Relaxed structures: MnO2

Biaxial strain was applied to MnO2 in the (001) plane. Positive strain is tensile. The atoms and the rest of the lattice relaxed, so that the only stress is the imposed one.

MnO2 (Pnma), -3% biaxial strain in the (001) plane, spin-polarized, relaxed in PBE (VASP):
{"group": "Pnma", "cell": {"a": 9.013, "b": 2.784, "c": 4.786}, "sites": [["Mn", "4c", 0.1373, 0.75, 0.5541], ["O", "4c", 0.023, 0.25, 0.7115], ["O", "4c", 0.2342, 0.25, 0.3626]]}

MnO2 (Pnma), -1.5% biaxial strain in the (001) plane, spin-polarized, relaxed in PBE (VASP):
{"group": "Pnma", "cell": {"a": 9.153, "b": 2.827, "c": 4.699}, "sites": [["Mn", "4c", 0.1368, 0.75, 0.9618], ["O", "4c", 0.0304, 0.25, 0.7902], ["O", "4c", 0.226, 0.25, 0.1648]]}

MnO2 (Pnma), +1.5% biaxial strain in the (001) plane, spin-polarized, relaxed in PBE (VASP):
{"group": "Pnma", "cell": {"a": 9.431, "b": 2.913, "c": 4.504}, "sites": [["Mn", "4c", 0.1353, 0.75, 0.5206], ["O", "4c", 0.0381, 0.25, 0.7079], ["O", "4c", 0.2175, 0.25, 0.3053]]}

MnO2 (Pnma), +3% biaxial strain in the (001) plane, spin-polarized, relaxed in PBE (VASP):
{"group": "Pnma", "cell": {"a": 9.571, "b": 2.956, "c": 4.417}, "sites": [["Mn", "4c", 0.1345, 0.75, 0.5164], ["O", "4c", 0.0398, 0.25, 0.707], ["O", "4c", 0.2157, 0.25, 0.2985]]}

MnO2 (Pnma), +3% biaxial strain in the (001) plane, other dimensions held, spin-polarized, relaxed in PBE (VASP):
{"group": "Pnma", "cell": {"a": 9.571, "b": 2.956, "c": 4.598}, "sites": [["Mn", "4c", 0.1358, 0.75, 0.519], ["O", "4c", 0.039, 0.25, 0.6987], ["O", "4c", 0.2183, 0.25, 0.3067]]}
